Relaxed structures: Nb3CN2

Biaxial strain was applied to Nb3CN2 in the (0001) plane. Positive strain is tensile. Indices refer to the conventional cell of the ordered crystal (P-3m1). On the cubic axes of the simpler crystal in which C and N aren't told apart, (0001) is of the type {111}. The atoms and the rest of the lattice relaxed, so that the only stress is the imposed one.

Nb3CN2 (P-3m1), -2.4% biaxial strain in the (0001) plane, relaxed in PBEsol (VASP):
{"group": "P-3m1", "cell": {"a": 3.033, "c": 7.86}, "sites": [["C", "1a", 0, 0, 0], ["N", "2d", "1/3", "2/3", 0.3328], ["Nb", "1b", 0, 0, 0.5], ["Nb", "2d", "1/3", "2/3", 0.8394]]}

Nb3CN2 (P-3m1), -1.2% biaxial strain in the (0001) plane, relaxed in PBEsol (VASP):
{"group": "P-3m1", "cell": {"a": 3.07, "c": 7.76}, "sites": [["C", "1a", 0, 0, 0], ["N", "2d", "1/3", "2/3", 0.3338], ["Nb", "1b", 0, 0, 0.5], ["Nb", "2d", "1/3", "2/3", 0.8384]]}

Nb3CN2 (P-3m1), +1.2% biaxial strain in the (0001) plane, relaxed in PBEsol (VASP):
{"group": "P-3m1", "cell": {"a": 3.145, "c": 7.56}, "sites": [["C", "1a", 0, 0, 0], ["N", "2d", "1/3", "2/3", 0.3359], ["Nb", "1b", 0, 0, 0.5], ["Nb", "2d", "1/3", "2/3", 0.8361]]}

Nb3CN2 (P-3m1), +2.4% biaxial strain in the (0001) plane, relaxed in PBEsol (VASP):
{"group": "P-3m1", "cell": {"a": 3.182, "c": 7.469}, "sites": [["C", "1a", 0, 0, 0], ["N", "2d", "1/3", "2/3", 0.3367], ["Nb", "1b", 0, 0, 0.5], ["Nb", "2d", "1/3", "2/3", 0.8354]]}

Nb3CN2 (P-3m1), +2.4% biaxial strain in the (0001) plane, other dimensions held, relaxed in PBEsol (VASP):
{"group": "P-3m1", "cell": {"a": 3.182, "c": 7.66}, "sites": [["C", "1a", 0, 0, 0], ["N", "2d", "1/3", "2/3", 0.3361], ["Nb", "1b", 0, 0, 0.5], ["Nb", "2d", "1/3", "2/3", 0.8372]]}
